Relaxed structures: Mg2H2O3

Biaxial strain was applied to a sheet of Mg2H2O3 in its plane. Positive strain is tensile. Only the atoms relaxed in the strained cells.

A sheet of Mg2H2O3, relaxed in PBEsol (VASP):
7
Lattice="3.0619 0 0 -1.531 2.6517 0 0 0 19.4787" pbc="T T F"
H 0 1.768 6.518
O 0 1.768 7.485
Mg 1.531 0.884 8.524
O 0 0 9.739
Mg 0 1.768 10.955
O 1.531 0.884 11.994
H 1.531 0.884 12.961

A sheet of Mg2H2O3, +0.75% biaxial strain in its plane, relaxed in PBEsol (VASP):
7
Lattice="3.0849 0 0 -1.5424 2.6716 0 0 0 19.4787" pbc="T T F"
H 0 1.781 6.526
O 0 1.781 7.494
Mg 1.542 0.891 8.526
O 0 0 9.739
Mg 0 1.781 10.953
O 1.542 0.891 11.985
H 1.542 0.891 12.952

A sheet of Mg2H2O3, +1.5% biaxial strain in its plane, relaxed in PBEsol (VASP):
7
Lattice="3.1078 0 0 -1.5539 2.6915 0 0 0 19.4787" pbc="T T F"
H 0 1.794 6.535
O 0 1.794 7.503
Mg 1.554 0.897 8.528
O 0 0 9.739
Mg 0 1.794 10.95
O 1.554 0.897 11.976
H 1.554 0.897 12.944

A sheet of Mg2H2O3, +3% biaxial strain in its plane, relaxed in PBEsol (VASP):
7
Lattice="3.1538 0 0 -1.5769 2.7312 0 0 0 19.4787" pbc="T T F"
H 0 1.821 6.552
O 0 1.821 7.521
Mg 1.577 0.91 8.533
O 0 0 9.739
Mg 0 1.821 10.946
O 1.577 0.91 11.958
H 1.577 0.91 12.927
